Relaxed structures: ZrNCl

Hydrostatic pressure was applied to ZrNCl. The atoms and the lattice relaxed at each pressure.

ZrNCl (R-3m), relaxed in PBE+D3(BJ) (VASP):
{"group": "R-3m", "cell": {"a": 3.602, "c": 27.527}, "sites": [["Cl", "6c", 0, 0, 0.3871], ["N", "6c", 0, 0, 0.1979], ["Zr", "6c", 0, 0, 0.1191]]}

ZrNCl (R-3m), relaxed in optB88-vdW (CP2K):
{"group": "R-3m", "cell": {"a": 3.618, "c": 27.559}, "sites": [["Cl", "6c", 0, 0, 0.3867], ["N", "6c", 0, 0, 0.198], ["Zr", "6c", 0, 0, 0.1188]]}

ZrNCl (R-3m), at 1.5 GPa, relaxed in PBE+D3(BJ) (VASP):
{"group": "R-3m", "cell": {"a": 3.588, "c": 26.899}, "sites": [["Cl", "6c", 0, 0, 0.3847], ["N", "6c", 0, 0, 0.1985], ["Zr", "6c", 0, 0, 0.118]]}

ZrNCl (R-3m), at 1.5 GPa, relaxed in optB88-vdW (CP2K):
{"group": "R-3m", "cell": {"a": 3.605, "c": 27.0}, "sites": [["Cl", "6c", 0, 0, 0.3846], ["N", "6c", 0, 0, 0.1985], ["Zr", "6c", 0, 0, 0.1178]]}

ZrNCl (R-3m), at 3 GPa, relaxed in PBE+D3(BJ) (VASP):
{"group": "R-3m", "cell": {"a": 3.576, "c": 26.491}, "sites": [["Cl", "6c", 0, 0, 0.3833], ["N", "6c", 0, 0, 0.199], ["Zr", "6c", 0, 0, 0.1172]]}

ZrNCl (R-3m), at 3 GPa, relaxed in optB88-vdW (CP2K):
{"group": "R-3m", "cell": {"a": 3.593, "c": 26.617}, "sites": [["Cl", "6c", 0, 0, 0.3832], ["N", "6c", 0, 0, 0.199], ["Zr", "6c", 0, 0, 0.1171]]}

ZrNCl (R-3m), at 4.5 GPa, relaxed in PBE+D3(BJ) (VASP):
{"group": "R-3m", "cell": {"a": 3.565, "c": 26.179}, "sites": [["Cl", "6c", 0, 0, 0.3822], ["N", "6c", 0, 0, 0.1993], ["Zr", "6c", 0, 0, 0.1166]]}

ZrNCl (R-3m), at 4.5 GPa, relaxed in optB88-vdW (CP2K):
{"group": "R-3m", "cell": {"a": 3.582, "c": 26.315}, "sites": [["Cl", "6c", 0, 0, 0.3822], ["N", "6c", 0, 0, 0.1993], ["Zr", "6c", 0, 0, 0.1166]]}

ZrNCl (R-3m), at 6 GPa, relaxed in PBE+D3(BJ) (VASP):
{"group": "R-3m", "cell": {"a": 3.555, "c": 25.921}, "sites": [["Cl", "6c", 0, 0, 0.3814], ["N", "6c", 0, 0, 0.1996], ["Zr", "6c", 0, 0, 0.1161]]}

ZrNCl (R-3m), at 6 GPa, relaxed in optB88-vdW (CP2K):
{"group": "R-3m", "cell": {"a": 3.571, "c": 26.073}, "sites": [["Cl", "6c", 0, 0, 0.3814], ["N", "6c", 0, 0, 0.1996], ["Zr", "6c", 0, 0, 0.1161]]}
